Relaxed structures: Sr2Pd4InAs3

In Sr2Pd4InAs3, one Pd atom in 12 (site 1 of 3) was replaced by Co, Cd or Pt. All runs used one cell of 30 atoms, in which the atoms and the lattice relaxed.

Co substituting for Pd (site 1 of 3) in Sr2Pd4InAs3 (C222), 1 in 12, spin-polarized, relaxed in r2SCAN:
{"group": "C222", "cell": {"a": 6.158, "b": 18.432, "c": 10.785}, "sites": [["As", "2d", 0, 0, 0.5], ["As", "4h", 0, 0.3333, 0.5], ["As", "4k", 0.25, 0.25, 0.1247], ["As", "8l", 0.2358, 0.0788, 0.8754], ["Co", "2a", 0, 0, 0], ["In", "2c", 0, 0.5, 0.5], ["In", "4h", 0, 0.1671, 0.5], ["Pd", "2b", 0, 0.5, 0], ["Pd", "4g", 0, 0.1658, 0], ["Pd", "4g", 0, 0.334, 0], ["Pd", "4k", 0.25, 0.25, 0.3546], ["Pd", "8l", 0.2498, 0.0837, 0.644], ["Sr", "4k", 0.25, 0.25, 0.7649], ["Sr", "8l", 0.246, 0.4164, 0.2377]]}

Co substituting for Pd (site 1 of 3) in Sr2Pd4InAs3 (C222), 1 in 12, spin-polarized, relaxed in PBEsol:
{"group": "C222", "cell": {"a": 6.093, "b": 18.344, "c": 10.635}, "sites": [["As", "2d", 0, 0, 0.5], ["As", "4h", 0, 0.3332, 0.5], ["As", "4k", 0.25, 0.25, 0.1215], ["As", "8l", 0.2314, 0.0773, 0.8776], ["Co", "2a", 0, 0, 0], ["In", "2c", 0, 0.5, 0.5], ["In", "4h", 0, 0.1673, 0.5], ["Pd", "2b", 0, 0.5, 0], ["Pd", "4g", 0, 0.1652, 0], ["Pd", "4g", 0, 0.338, 0], ["Pd", "4k", 0.25, 0.25, 0.353], ["Pd", "8l", 0.2489, 0.0837, 0.6457], ["Sr", "4k", 0.25, 0.25, 0.7654], ["Sr", "8l", 0.2448, 0.4159, 0.2392]]}

Co substituting for Pd (site 1 of 3) in Sr2Pd4InAs3 (C222), 1 in 12, spin-polarized, relaxed in HSE06:
{"group": "C222", "cell": {"a": 6.166, "b": 18.415, "c": 10.791}, "sites": [["As", "2d", 0, 0, 0.5], ["As", "4h", 0, 0.3328, 0.5], ["As", "4k", 0.25, 0.25, 0.1224], ["As", "8l", 0.2405, 0.0805, 0.8752], ["Co", "2a", 0, 0, 0], ["In", "2c", 0, 0.5, 0.5], ["In", "4h", 0, 0.1677, 0.5], ["Pd", "2b", 0, 0.5, 0], ["Pd", "4g", 0, 0.167, 0], ["Pd", "4g", 0, 0.3326, 0], ["Pd", "4k", 0.25, 0.25, 0.3521], ["Pd", "8l", 0.2497, 0.4159, 0.6437], ["Sr", "4k", 0.25, 0.25, 0.7656], ["Sr", "8l", 0.2475, 0.4172, 0.2363]]}

Cd substituting for Pd (site 1 of 3) in Sr2Pd4InAs3 (C222), 1 in 12, relaxed in r2SCAN:
{"group": "C222", "cell": {"a": 6.196, "b": 18.588, "c": 10.867}, "sites": [["As", "2d", 0, 0, 0.5], ["As", "4h", 0, 0.3316, 0.5], ["As", "4k", 0.25, 0.25, 0.1218], ["As", "8l", 0.2395, 0.4136, 0.8636], ["Cd", "2a", 0, 0, 0], ["In", "2c", 0, 0.5, 0.5], ["In", "4h", 0, 0.1711, 0.5], ["Pd", "2b", 0, 0.5, 0], ["Pd", "4g", 0, 0.1676, 0], ["Pd", "4g", 0, 0.3335, 0], ["Pd", "4k", 0.25, 0.25, 0.3505], ["Pd", "8l", 0.2456, 0.084, 0.635], ["Sr", "4k", 0.25, 0.25, 0.7655], ["Sr", "8l", 0.2493, 0.4165, 0.2432]]}

Cd substituting for Pd (site 1 of 3) in Sr2Pd4InAs3 (C222), 1 in 12, relaxed in PBEsol:
{"group": "C222", "cell": {"a": 6.138, "b": 18.399, "c": 10.783}, "sites": [["As", "2d", 0, 0, 0.5], ["As", "4h", 0, 0.332, 0.5], ["As", "4k", 0.25, 0.25, 0.1229], ["As", "8l", 0.2384, 0.4132, 0.8648], ["Cd", "2a", 0, 0, 0], ["In", "2c", 0, 0.5, 0.5], ["In", "4h", 0, 0.1703, 0.5], ["Pd", "2b", 0, 0.5, 0], ["Pd", "4g", 0, 0.1672, 0], ["Pd", "4g", 0, 0.333, 0], ["Pd", "4k", 0.25, 0.25, 0.3513], ["Pd", "8l", 0.2464, 0.0838, 0.6369], ["Sr", "4k", 0.25, 0.25, 0.7641], ["Sr", "8l", 0.2499, 0.0834, 0.243]]}

Cd substituting for Pd (site 1 of 3) in Sr2Pd4InAs3 (C222), 1 in 12, relaxed in HSE06:
{"group": "C222", "cell": {"a": 6.192, "b": 18.603, "c": 10.846}, "sites": [["As", "2d", 0, 0, 0.5], ["As", "4h", 0, 0.3307, 0.5], ["As", "4k", 0.25, 0.25, 0.1169], ["As", "8l", 0.2385, 0.4137, 0.8634], ["Cd", "2a", 0, 0, 0], ["In", "2c", 0, 0.5, 0.5], ["In", "4h", 0, 0.1728, 0.5], ["Pd", "2b", 0, 0.5, 0], ["Pd", "4g", 0, 0.1671, 0], ["Pd", "4g", 0, 0.3335, 0], ["Pd", "4k", 0.25, 0.25, 0.3459], ["Pd", "8l", 0.2445, 0.0844, 0.6341], ["Sr", "4k", 0.25, 0.25, 0.7684], ["Sr", "8l", 0.2492, 0.417, 0.2427]]}

Pt substituting for Pd (site 1 of 3) in Sr2Pd4InAs3 (C222), 1 in 12, relaxed in r2SCAN:
{"group": "C222", "cell": {"a": 6.207, "b": 18.622, "c": 10.692}, "sites": [["As", "2d", 0, 0, 0.5], ["As", "4h", 0, 0.3336, 0.5], ["As", "4k", 0.25, 0.25, 0.1258], ["As", "8l", 0.2465, 0.0826, 0.8753], ["In", "2c", 0, 0.5, 0.5], ["In", "4h", 0, 0.1665, 0.5], ["Pd", "2b", 0, 0.5, 0], ["Pd", "4g", 0, 0.1679, 0], ["Pd", "4g", 0, 0.3344, 0], ["Pd", "4k", 0.25, 0.25, 0.3579], ["Pd", "8l", 0.2499, 0.0833, 0.6431], ["Pt", "2a", 0, 0, 0], ["Sr", "4k", 0.25, 0.25, 0.7621], ["Sr", "8l", 0.2492, 0.4163, 0.2383]]}

Pt substituting for Pd (site 1 of 3) in Sr2Pd4InAs3 (C222), 1 in 12, relaxed in PBEsol:
{"group": "C222", "cell": {"a": 6.15, "b": 18.431, "c": 10.62}, "sites": [["As", "2d", 0, 0, 0.5], ["As", "4h", 0, 0.3334, 0.5], ["As", "4k", 0.25, 0.25, 0.1248], ["As", "8l", 0.2482, 0.0828, 0.8748], ["In", "2c", 0, 0.5, 0.5], ["In", "4h", 0, 0.1669, 0.5], ["Pd", "2b", 0, 0.5, 0], ["Pd", "4g", 0, 0.1669, 0], ["Pd", "4g", 0, 0.3343, 0], ["Pd", "4k", 0.25, 0.25, 0.3563], ["Pd", "8l", 0.2497, 0.0834, 0.6433], ["Pt", "2a", 0, 0, 0], ["Sr", "4k", 0.25, 0.25, 0.7621], ["Sr", "8l", 0.2496, 0.4164, 0.2389]]}

Pt substituting for Pd (site 1 of 3) in Sr2Pd4InAs3 (C222), 1 in 12, relaxed in HSE06:
{"group": "C222", "cell": {"a": 6.201, "b": 18.64, "c": 10.667}, "sites": [["As", "2d", 0, 0, 0.5], ["As", "4h", 0, 0.3335, 0.5], ["As", "4k", 0.25, 0.25, 0.1228], ["As", "8l", 0.246, 0.0822, 0.877], ["In", "2c", 0, 0.5, 0.5], ["In", "4h", 0, 0.1669, 0.5], ["Pd", "2b", 0, 0.5, 0], ["Pd", "4g", 0, 0.167, 0], ["Pd", "4g", 0, 0.3351, 0], ["Pd", "4k", 0.25, 0.25, 0.3558], ["Pd", "8l", 0.2498, 0.0835, 0.6441], ["Pt", "2a", 0, 0, 0], ["Sr", "4k", 0.25, 0.25, 0.7638], ["Sr", "8l", 0.2489, 0.4161, 0.2379]]}
